Relaxed structures: Zr6MnIn2

One point defect at a time was put into Zr6MnIn2: Zr vacancy (14-fold site); In vacancy. The perfect cell has 27 atoms. Its lattice was held, and the atoms relaxed.

Zr6MnIn2 (P-62m), relaxed in r2SCAN:
{"group": "P-62m", "cell": {"a": 8.137, "c": 3.389}, "sites": [["In", "2d", "1/3", "2/3", 0.5], ["Mn", "1a", 0, 0, 0], ["Zr", "3f", 0, 0.6232, 0], ["Zr", "3g", 0, 0.2431, 0.5]]}

Zr6MnIn2 (P-62m), relaxed in r2SCAN+rVV10:
{"group": "P-62m", "cell": {"a": 8.108, "c": 3.378}, "sites": [["In", "2d", "1/3", "2/3", 0.5], ["Mn", "1a", 0, 0, 0], ["Zr", "3f", 0, 0.3779, 0], ["Zr", "3g", 0, 0.7563, 0.5]]}

A neutral Zr vacancy (14-fold site) in Zr6MnIn2 (P-62m), 27-atom cell, relaxed in r2SCAN (doubtful: the result may have an error that comes from the set-up or the analysis):
{"group": "Amm2", "cell": {"a": 10.168, "b": 14.093, "c": 8.137}, "sites": [["In", "4d", 0, 0.1821, 0.4907], ["In", "8f", 0.3223, 0.1732, 0.493], ["Mn", "2b", 0.5, 0, 0.0126], ["Mn", "4c", 0.1602, 0, 0.9852], ["Zr", "2b", 0.5, 0, 0.3844], ["Zr", "4c", 0.1592, 0, 0.41], ["Zr", "4c", 0.3518, 0, 0.7517], ["Zr", "4d", 0, 0.1134, 0.1379], ["Zr", "4e", 0.5, 0.1938, 0.8044], ["Zr", "8f", 0.1587, 0.1634, 0.8059], ["Zr", "8f", 0.3309, 0.1174, 0.1229]]}

A neutral Zr vacancy (14-fold site) in Zr6MnIn2 (P-62m), 27-atom cell, relaxed in PBEsol (doubtful: the result may have an error that comes from the set-up or the analysis):
{"group": "Amm2", "cell": {"a": 10.016, "b": 13.948, "c": 8.053}, "sites": [["In", "4d", 0, 0.1806, 0.5073], ["In", "8f", 0.3222, 0.1734, 0.5067], ["Mn", "2b", 0.5, 0, 0.9914], ["Mn", "4c", 0.1558, 0, 0.0123], ["Zr", "2b", 0.5, 0, 0.6154], ["Zr", "4c", 0.1601, 0, 0.5967], ["Zr", "4c", 0.3498, 0, 0.2502], ["Zr", "4d", 0, 0.1154, 0.8606], ["Zr", "4e", 0.5, 0.1925, 0.1958], ["Zr", "8f", 0.1577, 0.1641, 0.1918], ["Zr", "8f", 0.3314, 0.1175, 0.8772]]}

A neutral Zr vacancy (14-fold site) in Zr6MnIn2 (P-62m), 27-atom cell, relaxed in r2SCAN+rVV10 (doubtful: the result may have an error that comes from the set-up or the analysis):
{"group": "Amm2", "cell": {"a": 10.133, "b": 14.043, "c": 8.108}, "sites": [["In", "4d", 0, 0.1821, 0.491], ["In", "8f", 0.3223, 0.1732, 0.4929], ["Mn", "2b", 0.5, 0, 0.0118], ["Mn", "4c", 0.159, 0, 0.9847], ["Zr", "2b", 0.5, 0, 0.3849], ["Zr", "4c", 0.159, 0, 0.4112], ["Zr", "4c", 0.3513, 0, 0.7509], ["Zr", "4d", 0, 0.1138, 0.1386], ["Zr", "4e", 0.5, 0.1941, 0.8039], ["Zr", "8f", 0.1585, 0.164, 0.8057], ["Zr", "8f", 0.3307, 0.1176, 0.1231]]}

A neutral In vacancy in Zr6MnIn2 (P-62m), 27-atom cell, relaxed in r2SCAN:
{"group": "P-6", "cell": {"a": 8.137, "c": 10.168}, "sites": [["In", "1c", "1/3", "2/3", 0], ["In", "2h", "1/3", "2/3", 0.3146], ["In", "2i", "2/3", "1/3", 0.3506], ["Mn", "1b", 0, 0, 0.5], ["Mn", "2g", 0, 0, 0.1622], ["Zr", "3j", 0.0099, 0.2476, 0], ["Zr", "3k", 0.0181, 0.632, 0.5], ["Zr", "6l", 0.0005, 0.2412, 0.3288], ["Zr", "6l", 0.3999, 0.3752, 0.1615]]}

A neutral In vacancy in Zr6MnIn2 (P-62m), 27-atom cell, relaxed in PBEsol:
{"group": "P-6", "cell": {"a": 8.053, "c": 10.016}, "sites": [["In", "1c", "1/3", "2/3", 0], ["In", "2h", "1/3", "2/3", 0.3157], ["In", "2i", "2/3", "1/3", 0.3489], ["Mn", "1b", 0, 0, 0.5], ["Mn", "2g", 0, 0, 0.1618], ["Zr", "3j", 0.0091, 0.249, 0], ["Zr", "3k", 0.0162, 0.6324, 0.5], ["Zr", "6l", 0.0009, 0.2426, 0.3286], ["Zr", "6l", 0.3986, 0.3746, 0.1606]]}

A neutral In vacancy in Zr6MnIn2 (P-62m), 27-atom cell, relaxed in r2SCAN+rVV10:
{"group": "P-6", "cell": {"a": 8.108, "c": 10.133}, "sites": [["In", "1c", "1/3", "2/3", 0], ["In", "2h", "1/3", "2/3", 0.3127], ["In", "2i", "2/3", "1/3", 0.3514], ["Mn", "1b", 0, 0, 0.5], ["Mn", "2g", 0, 0, 0.1625], ["Zr", "3j", 0.0106, 0.2483, 0], ["Zr", "3k", 0.0195, 0.6312, 0.5], ["Zr", "6l", 0.0005, 0.2419, 0.329], ["Zr", "6l", 0.4023, 0.3755, 0.1608]]}
